Tetragonal La3Pd2 from first principles

La3Pd2 was derived from La3Cu2 (I4/mmm) by replacing Cu by Pd.

Method
Our DFT code relaxed the cell in PBEsol, with our DFT code's soft PAW datasets, plane waves to 420 eV, Gaussian smearing of 0.1 eV. A copy was also relaxed with the hybrid HSE06 (our DFT code), the machine-learned potential SevenNet-l3i5 and r2SCAN (VASP).

Computing times, on virtual CPUs of a shared AMD EPYC server
Method | k-points | One run
PBEsol (our DFT code) | 10×10×10 | 37 s on 1 CPU
r2SCAN (VASP) | 10×10×10 | not given
HSE06 (our DFT code) | 8×8×8 | 59 s on 8 CPUs
SevenNet-l3i5 | n/a | under 1 s on 1 CPU
PBEsol+DMFT (w2dynamics) | 10×10×10 | not given
One run is the wall time to compute the 5-atom cell from scratch, at fixed geometry with those k-points, plus any analysis of its bands, orbitals and charges, which differs between methods. DMFT's k-points and times are for primitive cells, which can have fewer atoms, and one run covers its bands and all the iterations of its loop.

PBEsol: This metal's shear constants change too much with the k-mesh or smearing to give. HSE06 tends to make a metal's bands too wide and its moments too large, so a GGA is often nearer to measurement. The density of states is a broadened average over interpolated bands, and can be 20% or more from the value at the Fermi level itself.

Properties
Property | PBEsol | HSE06 | SevenNet-l3i5 | r2SCAN
Formation energy (eV/atom) | −0.538 | −0.681 | −0.627 | −0.608
Volume per atom (Å³) | 25.34 | 28.27 | 28.03 | 28.03
Bulk modulus (GPa) | 44 | n/a | n/a | n/a
Density of states at E_F (states/eV per atom) | 1.05 | 1.02 | n/a | 1.17
Highest phonon at Γ (cm⁻¹) | 114 | 111 | 104 | n/a

It has no band gap in PBEsol, and the states at the Fermi level are mainly La d. It has none in HSE06 either. Dynamical mean-field theory (PBEsol+DMFT in w2dynamics; U = 5.1 eV and J = 0.7 eV on Pd d; no 4f states) describes the paramagnet at 600 K. Such results depend on U and J. The paramagnet is a Fermi liquid. It has a mass enhancement of 1.0 and no large unscreened d moment.

Stability
At 0 K, PBEsol finds no imaginary vibration at the zone centre, though SevenNet-l3i5 finds almost no stiffness against one strain.

Structure
The crystal is tetragonal (I4/mmm). Its primitive cell in extended XYZ format, in Å:
5
Lattice="0 -3.6905 0 -3.6905 0 0 1.8452 -1.8452 -9.3039" pbc="T T T"
Pd -1.845 -1.845 -1.832
Pd 0 -3.69 -7.472
La 0 0 0
La -1.845 -1.845 -5.87
La 0 -3.69 -3.434